Relaxed structures: CuRhO2

In CuRhO2, every Rh atom was replaced by Al, In or La. Each began in the structure of CuRhO2, and the atoms and the lattice relaxed within its symmetry.

CuRhO2 (R-3m), relaxed in vdW-DF-cx (SIESTA):
{"group": "R-3m", "cell": {"a": 3.071, "c": 17.182}, "sites": [["Cu", "3a", 0, 0, 0], ["O", "6c", 0, 0, 0.1075], ["Rh", "3b", 0, 0, 0.5]]}

CuAlO2 (R-3m), relaxed in vdW-DF-cx (SIESTA):
{"group": "R-3m", "cell": {"a": 2.858, "c": 17.073}, "sites": [["Al", "3b", 0, 0, 0.5], ["Cu", "3a", 0, 0, 0], ["O", "6c", 0, 0, 0.1095]]}

CuInO2 (R-3m), relaxed in vdW-DF-cx (SIESTA):
{"group": "R-3m", "cell": {"a": 3.335, "c": 17.48}, "sites": [["Cu", "3a", 0, 0, 0], ["In", "3b", 0, 0, 0.5], ["O", "6c", 0, 0, 0.1054]]}

CuLaO2 (R-3m), relaxed in vdW-DF-cx (SIESTA):
{"group": "R-3m", "cell": {"a": 3.84, "c": 16.993}, "sites": [["Cu", "3a", 0, 0, 0], ["La", "3b", 0, 0, 0.5], ["O", "6c", 0, 0, 0.1068]]}

CuInO2 (R-3m), held on the lattice of CuRhO2, relaxed in PBEsol (VASP):
{"group": "R-3m", "cell": {"a": 3.071, "c": 16.95}, "sites": [["Cu", "3a", 0, 0, 0], ["In", "3b", 0, 0, 0.5], ["O", "6c", 0, 0, 0.1031]]}

CuInO2 (R-3m), held on the lattice of CuRhO2, relaxed in vdW-DF-cx (SIESTA):
{"group": "R-3m", "cell": {"a": 3.071, "c": 17.181}, "sites": [["Cu", "3a", 0, 0, 0], ["In", "3b", 0, 0, 0.5], ["O", "6c", 0, 0, 0.1025]]}
